Relaxed structures: Ag2CuSnTe4

One point defect at a time was put into Ag2CuSnTe4: Sn-on-Cu antisite; H interstitial. The perfect cell has 32 atoms. Its lattice was held, and the atoms relaxed.

A neutral Sn-on-Cu antisite in Ag2CuSnTe4 (I-42m), 32-atom cell, relaxed in r2SCAN:
{"group": "I-4m2", "cell": {"a": 8.692, "c": 26.165}, "sites": [["Ag", "16j", 0.2392, 0.2516, 0.3716], ["Cu", "2b", 0, 0, 0.5], ["Cu", "2c", 0, 0.5, 0.25], ["Cu", "2d", 0, 0.5, 0.75], ["Sn", "2a", 0, 0, 0], ["Sn", "4e", 0, 0, 0.251], ["Sn", "4f", 0, 0.5, 0.0066], ["Te", "8i", 0, 0.2284, 0.4387], ["Te", "8i", 0, 0.2561, 0.9338], ["Te", "8i", 0, 0.2656, 0.1913], ["Te", "8i", 0, 0.2684, 0.6902]]}

A neutral Sn-on-Cu antisite in Ag2CuSnTe4 (I-42m), 32-atom cell, relaxed in PBEsol:
{"group": "I-4m2", "cell": {"a": 8.631, "c": 25.684}, "sites": [["Ag", "16j", 0.2401, 0.251, 0.3719], ["Cu", "2b", 0, 0, 0.5], ["Cu", "2c", 0, 0.5, 0.25], ["Cu", "2d", 0, 0.5, 0.75], ["Sn", "2a", 0, 0, 0], ["Sn", "4e", 0, 0, 0.2505], ["Sn", "4f", 0, 0.5, 0.0064], ["Te", "8i", 0, 0.2251, 0.4378], ["Te", "8i", 0, 0.2578, 0.9319], ["Te", "8i", 0, 0.2686, 0.1902], ["Te", "8i", 0, 0.2701, 0.6896]]}

A neutral H interstitial in Ag2CuSnTe4 (I-42m), 32-atom cell, relaxed in r2SCAN:
33
Lattice="6.1459 6.1459 0 -6.1459 6.1459 0 0 6.1459 13.0827" pbc="T T T"
Cu -6.097 6.175 0.049
Cu 0.077 6.151 0.048
Sn -2.997 9.235 0.049
Sn -2.999 3.056 0.064
Te 1.501 4.716 1.623
Te -1.358 7.583 1.601
Te 1.49 10.868 1.591
Te 4.772 7.575 1.651
Ag 0.056 3.091 3.303
Ag -3.005 6.143 3.255
Ag 3.116 6.153 3.314
Ag 0.072 9.227 3.277
Te -4.407 7.803 4.943
Te -1.582 4.533 4.973
Te 1.692 7.8 4.986
Te -1.579 10.645 4.964
Cu -2.983 9.207 6.545
Cu 3.122 9.244 6.533
Sn 0.178 12.21 6.454
Sn 0.033 6.186 6.551
Te -1.409 14.029 8.015
Te -4.505 10.611 8.082
Te -1.594 7.801 8.152
Te 1.739 10.65 8.158
H -2.389 12.781 8.679
Ag 0.033 9.263 9.791
Ag 3.15 12.301 9.842
Ag 0.107 15.391 9.958
Ag -3.409 11.921 10.173
Te 1.421 7.677 11.571
Te -1.352 10.839 11.577
Te 4.766 10.889 11.557
Te 1.527 13.701 11.563

A neutral H interstitial in Ag2CuSnTe4 (I-42m), 32-atom cell, relaxed in PBEsol:
33
Lattice="6.1029 6.1029 0 -6.1029 6.1029 0 0 6.1029 12.8419" pbc="T T T"
Cu -6.056 6.13 0.049
Cu 0.08 6.105 0.045
Sn -2.971 9.169 0.049
Sn -2.982 3.035 0.063
Te 1.482 4.696 1.615
Te -1.334 7.511 1.593
Te 4.749 7.507 1.644
Te 1.465 10.807 1.586
Ag 0.057 3.068 3.237
Ag -2.989 6.106 3.2
Ag 0.067 9.162 3.214
Ag 3.096 6.109 3.258
Te -4.363 7.769 4.83
Te -1.583 10.554 4.849
Te -1.58 4.49 4.853
Te 1.692 7.762 4.867
Sn 0.176 12.127 6.334
Sn 0.034 6.145 6.43
Cu -2.966 9.15 6.43
Cu 3.105 9.181 6.407
Te -1.408 13.949 7.871
Te -1.598 7.758 8.025
Te -4.462 10.525 7.96
Te 1.749 10.567 8.028
H -2.411 12.678 8.547
Ag 0.04 9.2 9.596
Ag 3.133 12.212 9.666
Ag 0.092 15.263 9.759
Ag -3.361 11.86 9.997
Te 1.389 7.619 11.343
Te -1.321 10.767 11.345
Te 4.754 10.819 11.321
Te 1.503 13.59 11.325
